Relaxed structures: In5AlP4Sb2

In In5AlP4Sb2, a fraction x of the In atoms was replaced by Ga. Every composition used one cell of 12 atoms with 5 of these sites, and the atoms and the lattice relaxed.

In5AlP4Sb2 (Cm), relaxed in SOGGA (VASP):
{"group": "Cm", "cell": {"a": 22.085, "b": 4.25, "c": 7.347, "beta": 109.37}, "sites": [["Al", "2a", 0.1724, 0.5, 0.3113], ["In", "2a", 0.1621, 0, 0.8501], ["In", "2a", 0.3346, 0.5, 0.1717], ["In", "2a", 0.3383, 0, 0.6718], ["In", "2a", 0.4929, 0.5, 0.9812], ["In", "2a", 0.4995, 0, 0.5132], ["P", "2a", 0.039, 0, 0.7105], ["P", "2a", 0.2097, 0.5, 0.046], ["P", "2a", 0.3726, 0.5, 0.8752], ["P", "2a", 0.3763, 0, 0.3768], ["Sb", "2a", 0.0468, 0.5, 0.2099], ["Sb", "2a", 0.2059, 0, 0.5321]]}

In3Ga2AlP4Sb2 (Cm), relaxed in PBEsol (VASP):
{"group": "Cm", "cell": {"a": 21.702, "b": 4.15, "c": 7.222, "beta": 109.41}, "sites": [["Al", "2a", 0.327, 0, 0.6877], ["Ga", "2a", 0.1631, 0.5, 0.3301], ["Ga", "2a", 0.3361, 0.5, 0.152], ["In", "2a", 0.0002, 0.5, 0.478], ["In", "2a", 0.0079, 0, 0.0247], ["In", "2a", 0.1672, 0, 0.8336], ["P", "2a", 0.1261, 0.5, 0.6095], ["P", "2a", 0.1305, 0, 0.1448], ["P", "2a", 0.2947, 0, 0.9705], ["P", "2a", 0.4528, 0.5, 0.2797], ["Sb", "2a", 0.2904, 0.5, 0.4536], ["Sb", "2a", 0.454, 0, 0.7857]]}

In3Ga2AlP4Sb2 (Cm), relaxed in SOGGA (VASP):
{"group": "Cm", "cell": {"a": 21.623, "b": 4.133, "c": 7.195, "beta": 109.42}, "sites": [["Al", "2a", 0.3268, 0, 0.6884], ["Ga", "2a", 0.1632, 0.5, 0.3299], ["Ga", "2a", 0.3361, 0.5, 0.1517], ["In", "2a", 0.0002, 0.5, 0.4775], ["In", "2a", 0.0081, 0, 0.025], ["In", "2a", 0.1671, 0, 0.8336], ["P", "2a", 0.1261, 0.5, 0.6094], ["P", "2a", 0.1307, 0, 0.145], ["P", "2a", 0.2945, 0, 0.9715], ["P", "2a", 0.4527, 0.5, 0.2793], ["Sb", "2a", 0.2905, 0.5, 0.4533], ["Sb", "2a", 0.4539, 0, 0.7853]]}

In2Ga3AlP4Sb2 (Cm), relaxed in PBEsol (VASP):
{"group": "Cm", "cell": {"a": 21.247, "b": 4.114, "c": 7.146, "beta": 109.32}, "sites": [["Al", "2a", 0.3273, 0, 0.6918], ["Ga", "2a", 0.0065, 0, 0.0167], ["Ga", "2a", 0.1655, 0, 0.8383], ["Ga", "2a", 0.3372, 0.5, 0.1415], ["In", "2a", 0.1618, 0.5, 0.3282], ["In", "2a", 0.5, 0, 0.484], ["P", "2a", 0.1225, 0, 0.1117], ["P", "2a", 0.1287, 0.5, 0.6444], ["P", "2a", 0.2878, 0, 0.9642], ["P", "2a", 0.4576, 0.5, 0.2672], ["Sb", "2a", 0.2982, 0.5, 0.4557], ["Sb", "2a", 0.4569, 0, 0.8063]]}

In2Ga3AlP4Sb2 (Cm), relaxed in SOGGA (VASP):
{"group": "Cm", "cell": {"a": 21.163, "b": 4.098, "c": 7.121, "beta": 109.35}, "sites": [["Al", "2a", 0.1731, 0.5, 0.3079], ["Ga", "2a", 0.1627, 0, 0.8599], ["Ga", "2a", 0.3346, 0.5, 0.1616], ["Ga", "2a", 0.4932, 0.5, 0.9831], ["In", "2a", 0.0002, 0.5, 0.5164], ["In", "2a", 0.3381, 0, 0.6711], ["P", "2a", 0.0424, 0, 0.7334], ["P", "2a", 0.2125, 0.5, 0.0351], ["P", "2a", 0.3713, 0, 0.355], ["P", "2a", 0.3773, 0.5, 0.8879], ["Sb", "2a", 0.0432, 0.5, 0.1937], ["Sb", "2a", 0.2014, 0, 0.5451]]}

InGa4AlP4Sb2 (Cm), relaxed in PBEsol (VASP):
{"group": "Cm", "cell": {"a": 21.071, "b": 4.062, "c": 7.051, "beta": 109.37}, "sites": [["Al", "2a", 0.3267, 0, 0.6896], ["Ga", "2a", 0.0082, 0, 0.0219], ["Ga", "2a", 0.1613, 0.5, 0.3263], ["Ga", "2a", 0.166, 0, 0.8372], ["Ga", "2a", 0.3361, 0.5, 0.1439], ["In", "2a", 0.0017, 0.5, 0.4831], ["P", "2a", 0.1256, 0, 0.1292], ["P", "2a", 0.1308, 0.5, 0.6312], ["P", "2a", 0.2879, 0, 0.9649], ["P", "2a", 0.4565, 0.5, 0.2678], ["Sb", "2a", 0.2915, 0.5, 0.4496], ["Sb", "2a", 0.4577, 0, 0.8054]]}

InGa4AlP4Sb2 (Cm), relaxed in SOGGA (VASP):
{"group": "Cm", "cell": {"a": 20.992, "b": 4.045, "c": 7.024, "beta": 109.38}, "sites": [["Al", "2a", 0.3265, 0, 0.6901], ["Ga", "2a", 0.0084, 0, 0.0222], ["Ga", "2a", 0.1614, 0.5, 0.3265], ["Ga", "2a", 0.1657, 0, 0.8373], ["Ga", "2a", 0.3362, 0.5, 0.1429], ["In", "2a", 0.0017, 0.5, 0.4828], ["P", "2a", 0.1258, 0, 0.1296], ["P", "2a", 0.1309, 0.5, 0.6315], ["P", "2a", 0.2876, 0, 0.9657], ["P", "2a", 0.4564, 0.5, 0.2673], ["Sb", "2a", 0.2917, 0.5, 0.4489], ["Sb", "2a", 0.4576, 0, 0.8054]]}

Ga5AlP4Sb2 (Cm), relaxed in PBEsol (VASP):
{"group": "Cm", "cell": {"a": 20.843, "b": 4.008, "c": 6.962, "beta": 109.42}, "sites": [["Al", "2a", 0.3284, 0, 0.9645], ["Ga", "2a", 0.0023, 0.5, 0.5223], ["Ga", "2a", 0.0076, 0, 0.9924], ["Ga", "2a", 0.1596, 0.5, 0.995], ["Ga", "2a", 0.164, 0, 0.4962], ["Ga", "2a", 0.3382, 0.5, 0.5253], ["P", "2a", 0.1246, 0.5, 0.6271], ["P", "2a", 0.1254, 0, 0.1248], ["P", "2a", 0.2885, 0, 0.6102], ["P", "2a", 0.4613, 0.5, 0.6358], ["Sb", "2a", 0.2903, 0.5, 0.1297], ["Sb", "2a", 0.4598, 0, 0.1266]]}

Ga5AlP4Sb2 (Cm), relaxed in SOGGA (VASP):
{"group": "Cm", "cell": {"a": 20.761, "b": 3.992, "c": 6.937, "beta": 109.4}, "sites": [["Al", "2a", 0.3282, 0, 0.9632], ["Ga", "2a", 0.0023, 0.5, 0.523], ["Ga", "2a", 0.0077, 0, 0.9926], ["Ga", "2a", 0.1596, 0.5, 0.995], ["Ga", "2a", 0.1638, 0, 0.4958], ["Ga", "2a", 0.3384, 0.5, 0.5262], ["P", "2a", 0.1246, 0.5, 0.6271], ["P", "2a", 0.1256, 0, 0.125], ["P", "2a", 0.2882, 0, 0.6085], ["P", "2a", 0.4613, 0.5, 0.6361], ["Sb", "2a", 0.2904, 0.5, 0.1304], ["Sb", "2a", 0.4598, 0, 0.1271]]}
